YFe2 (P63/mmc)

The starting structure is that of TbFe2 (P6_3/mmc), with Tb replaced by Y.

Structure relaxed by PBEsol in the program GPAW. Also run on that structure: LAK (VASP). Relaxed separately: the machine-learned potential SevenNet-l3i5.

Computing times, on virtual CPUs of a shared server
Method | k-points | One run
PBEsol (GPAW) | 8×8×4 | 3.5 min on 8 CPUs
LAK (VASP) | 8×8×4 | not given
SevenNet-l3i5 | n/a | under 1 s on 1 CPU
One run is the wall time to compute the 12-atom cell from scratch, at fixed geometry with those k-points, plus any analysis of its bands, orbitals and charges, which differs between methods.

The density of states is a broadened average over interpolated bands, and can be 20% or more from the value at the Fermi level itself. The spins were started parallel, and another order may lie lower.

Property | Method and value
Formation energy (eV/atom) | PBEsol gives −0.073, SevenNet-l3i5 gives −0.112
Spin moment per atom (μB) | PBEsol gives 0.93, LAK gives 1.14
Volume per atom (Å³) | PBEsol gives 15.18, SevenNet-l3i5 gives 16.33
Bulk modulus (GPa) | SevenNet-l3i5 gives 97
Density of states within 0.4 eV of E_F (states/eV per atom) | PBEsol gives 1.07, LAK gives 0.66

It has no band gap in PBEsol, and the states at the Fermi level are mainly Fe d. In Quantum ESPRESSO, PBEsol gives a spin moment per atom of 1.01 μB.

A sample of this composition has been made, with a cell that fits Fd-3m (Paul-Boncour et al., 2020).

At 0 K, SevenNet-l3i5 finds no imaginary vibration in a supercell of 48 atoms.

{"space_group": "P63/mmc (No. 194)", "abc_angstrom": [5.06, 5.06, 8.217], "angles": [90, 90, 120], "sites": [["Fe", "2a", 0, 0, 0], ["Fe", "6h", 0.3293, 0.1646, 0.25], ["Y", "4f", 0.3333, 0.6667, 0.0619]]}